Orthorhombic Cu5Al7 from first principles

Cu5Al7 was derived from Ag5Al7 (Amm2) by replacing Ag by Cu.

Method
We optimised the atoms and lattice with plane-wave PBEsol, keeping the symmetry. We then ran the hybrid HSE12 on the result. For comparison we relaxed it with the hybrid HSE06 and the machine-learned potential MACE-MPA-0.

Computing times, on virtual CPUs of a shared AMD EPYC server
Method | k-points | One run
PBEsol | 8×6×6 | 80 s on 1 CPU
r2SCAN | 8×6×6 | 84 s on 1 CPU
HSE12 | 8×6×6 | 1.7 min on 8 CPUs
HSE06 | 8×6×6 | 2.1 min on 8 CPUs
MACE-MPA-0 | n/a | under 1 s on 1 CPU
One run is the wall time to compute the 12-atom cell from scratch, at fixed geometry with those k-points, plus any analysis of its bands, orbitals and charges, which differs between methods.

HSE06 tends to make a metal's bands too wide and its moments too large, so a GGA is often nearer to measurement. HSE12 tends to make a metal's bands too wide and its moments too large, so a GGA is often nearer to measurement. HSE12 is a refit of the screened hybrid HSE06, with more exact exchange. The density of states is a broadened average over interpolated bands, and can be 20% or more from the value at the Fermi level itself.

Properties
Formation energy (eV/atom): PBEsol gives −0.103, HSE06 gives −0.096, MACE-MPA-0 gives −0.100
Volume per atom (Å³): PBEsol gives 13.71, HSE06 gives 14.12, MACE-MPA-0 gives 14.07
Bulk modulus (GPa): MACE-MPA-0 gives 102
Density of states within 0.4 eV of E_F (states/eV per atom): PBEsol gives 0.32, HSE06 gives 0.27, HSE12 gives 0.25

It has no band gap in PBEsol. It has none in HSE12 or HSE06 either.

Stability
At 0 K, MACE-MPA-0 finds no imaginary vibration in a supercell of 24 atoms.

Structure
The crystal is orthorhombic (Amm2). Its primitive cell in POSCAR format:
Cu5Al7
1.0
3.734 0 0
0 2.754 8.0019
0 -2.754 8.0019
Al Cu
7 5
Direct
0 0.6586 0.6586
0 0.341 0.341
0 0.156 0.156
0.5 0.5071 0.0011
0.5 0.0011 0.5071
0.5 0.1752 0.6861
0.5 0.6861 0.1752
0 0.0011 0.0011
0 0.835 0.835
0 0.5026 0.5026
0.5 0.8365 0.3385
0.5 0.3385 0.8365